FeMgSe (P-3m1)

This crystal was modelled from FeNiTe (P-3m1) by replacing Te by Se, then replacing Ni by Mg.

How was it computed?
The geometry is from r2SCAN+D3(BJ) (VASP, 450 eV cutoff) under symmetry constraints. Single-point runs followed with the hybrid HSE06+D3(BJ) (VASP). Values from rev-vdW-DF2 (VASP) follow a separate relaxation.

Computing times, on virtual CPUs of a shared Intel Xeon server
Method | k-points | One run
r2SCAN+D3(BJ) (VASP) | 11×11×5 | not given
rev-vdW-DF2 (VASP) | 11×11×5 | not given
r2SCAN+D3(BJ)+SOC (VASP) | 11×11×5 | not given
HSE06+D3(BJ) (VASP) | 10×10×4 | not given
PBEsol+DMFT (w2dynamics) | 10×10×4 | 5.6 min on 8 CPUs
One run is the wall time to compute the 6-atom cell from scratch, at fixed geometry with those k-points, plus any analysis of its bands, orbitals and charges, which differs between methods. HSE06+D3(BJ) (VASP) takes its exact exchange from every second k-point along each axis. DMFT's k-points and times are for primitive cells, which can have fewer atoms, and one run covers its bands and all the iterations of its loop.

r2SCAN+D3(BJ) tends to overstate a metal's moments. Optical values are for the mean permittivity over polarisations, from direct transitions, broadened by 0.1 eV or more, and lack excitons, local fields and phonons. They have a k-mesh of their own (18×18×8), which can leave them a few per cent off. Free electrons have Gaussian fillings of 0.2 eV here, and an assumed damping of 0.1 eV. In tests on known metals, the reflectance of orange or red light was typically 5 points off, but up to 30 in coloured ones such as copper and gold. Where d or f shells are partly filled, semilocal DFT can put their empty levels several eV too low, or make an insulator a metal, and the spectrum is then far off. HSE06+D3(BJ) tends to make a metal's bands too wide and its moments too large, so a GGA is often nearer to measurement. Bulk FeMgSe was computed with parallel spins. At its relaxed geometry under rev-vdW-DF2, the lower of two antiparallel starts ends within 15 meV per magnetic atom, so the true order is left open. That test may not hold for r2SCAN+D3(BJ), which finds much larger moments.

Where are the atoms?
The crystal is trigonal, P-3m1 (No. 164), with a = 4.134 Å, c = 8.390 Å. Its sites are Fe 2d (2/3, 1/3, 0.047); Mg 2c (0, 0, 0.207); Se 2d (2/3, 1/3, 0.326).

What does the calculation predict?
Property | Method and value
Formation energy (eV/atom) | r2SCAN+D3(BJ) gives −0.344, rev-vdW-DF2 gives −0.277
Spin moment per atom (μB) | r2SCAN+D3(BJ) gives 0.91, HSE06+D3(BJ) gives 1.00, rev-vdW-DF2 gives 0.73
Volume per atom (Å³) | r2SCAN+D3(BJ) gives 20.70, rev-vdW-DF2 gives 19.95
Reflectance at 589 nm (%) | r2SCAN+D3(BJ) gives 34.7, rev-vdW-DF2 gives 32.1

It has no band gap in r2SCAN+D3(BJ), and the states at the Fermi level are mainly Fe d. It has none in HSE06+D3(BJ) either. LDA in the program GPAW has no result, as it didn't converge within the allowed steps. Dynamical mean-field theory (PBEsol+DMFT in w2dynamics; U = 6.6 eV and J = 0.82 eV on Fe d; a static U of 3 eV on Se p) describes the paramagnet at 600 K. Such results depend on U and J, and some true Mott insulators stay metals. The paramagnet is a metal whose carriers scatter strongly off the large moments of Fe, so no mass enhancement is given. It has unscreened d moments of up to 2.3 μB.